Relaxed structures: ZrB12

In ZrB12, every B atom was replaced by C or Ga. Each began in the structure of ZrB12, and the atoms and the lattice relaxed within its symmetry.

ZrC12 (Fm-3m), held on the lattice of ZrB12, relaxed in PBEsol (Quantum ESPRESSO):
{"group": "Fm-3m", "cell": {"a": 7.371}, "sites": [["C", "48i", 0, 0.1796, 0.3204], ["Zr", "4a", 0, 0, 0]]}
